Hexagonal AgMnP from first principles

AgMnP was built from CuMnP (Amm2; itself made from MnNiAs by substitution) by replacing Cu by Ag.

Method
Structure relaxed by PBEsol in the program VASP. Relaxed separately: the machine-learned potential MACE-MPA-0.

Computing times, on virtual CPUs of a shared server
Method | k-points | One run
PBEsol (VASP) | 10×6×6 | 2.3 min on 4 CPUs
MACE-MPA-0 | n/a | under 1 s on 1 CPU
One run is the wall time to compute the 9-atom cell from scratch, at fixed geometry with those k-points, plus any analysis of its bands, orbitals and charges, which differs between methods.

A machine-learned potential finds that this structure, once disturbed, distorts and gains at least 115 meV per atom. The density of states is a broadened average over interpolated bands, and can be 20% or more from the value at the Fermi level itself. The formation energy's elemental references include antiferromagnetic fcc Mn and orthorhombic P. The spins were started parallel, and another order may lie lower.

Structure
Hexagonal, P-62m (No. 189), with a = 6.585 Å, c = 3.592 Å
P 2c (1/3, 2/3, 0), 1b (0, 0, 1/2)
Mn 3g (0, 0.6110, 1/2)
Ag 3f (0, 0.2717, 0)

Properties
Formation energy (eV/atom): PBEsol gives 0.185, MACE-MPA-0 gives 0.106
Spin moment per atom (μB): PBEsol gives 1.18
Volume per atom (Å³): PBEsol gives 14.99, MACE-MPA-0 gives 16.44
Density of states at E_F (states/eV per atom): PBEsol gives 0.83

It has no band gap in PBEsol, and the states at the Fermi level are mainly Mn d.

Stability
At 0 K, MACE-MPA-0 finds it unstable, with imaginary vibration at the zone centre (down to 74i cm⁻¹). In PBEsol it is unstable against its elements.